Relaxed structures: Co3Ga2Al

One point defect at a time was put into Co3Ga2Al: Co vacancy (next to 4 Al and 4 Ga); N interstitial; O interstitial. The perfect cell has 24 atoms. Its lattice was held, and the atoms relaxed.

A neutral Co vacancy (next to 4 Al and 4 Ga) in Co3Ga2Al (P4/mmm), 24-atom cell, spin-polarized, relaxed in PBEsol:
{"group": "I4mm", "cell": {"a": 5.674, "c": 16.968}, "sites": [["Al", "8c", 0.2453, 0.2453, 0.2482], ["Co", "2a", 0, 0, 0.3364], ["Co", "2a", 0, 0, 0.5026], ["Co", "2a", 0, 0, 0.6656], ["Co", "2a", 0, 0, 0.8314], ["Co", "2a", 0, 0, 0.996], ["Co", "4b", 0, 0.5, 0.0016], ["Co", "4b", 0, 0.5, 0.1661], ["Co", "4b", 0, 0.5, 0.3317], ["Ga", "8c", 0.2419, 0.2419, 0.0861], ["Ga", "8c", 0.2496, 0.2496, 0.4163]]}

A neutral N interstitial in Co3Ga2Al (P4/mmm), 24-atom cell, spin-polarized, relaxed in PBEsol:
{"group": "Immm", "cell": {"a": 5.674, "b": 5.674, "c": 16.968}, "sites": [["Al", "4g", 0, 0.199, 0], ["Al", "4h", 0, 0.2571, 0.5], ["Co", "8m", 0.2443, 0.5, 0.4133], ["Co", "8m", 0.2465, 0.5, 0.2496], ["Co", "8m", 0.2483, 0.5, 0.0823], ["Ga", "8l", 0, 0.2448, 0.3335], ["Ga", "8l", 0, 0.247, 0.1674], ["N", "2d", 0, 0.5, 0]]}

A neutral O interstitial in Co3Ga2Al (P4/mmm), 24-atom cell, relaxed in PBEsol:
{"group": "Imm2", "cell": {"a": 5.674, "b": 5.674, "c": 16.968}, "sites": [["Al", "4c", 0.2241, 0, 0.7468], ["Al", "4c", 0.2472, 0.5, 0.7427], ["Co", "4d", 0, 0.2126, 0.1508], ["Co", "4d", 0, 0.2395, 0.3305], ["Co", "4d", 0, 0.2489, 0.491], ["Co", "4d", 0, 0.2504, 0.6576], ["Co", "4d", 0, 0.2506, 0.9904], ["Co", "4d", 0, 0.2546, 0.8266], ["Ga", "4c", 0.24, 0.5, 0.5714], ["Ga", "4c", 0.2477, 0.5, 0.9097], ["Ga", "4c", 0.2479, 0, 0.5743], ["Ga", "4c", 0.2494, 0.5, 0.4077], ["O", "2b", 0, 0.5, 0.2016]]}
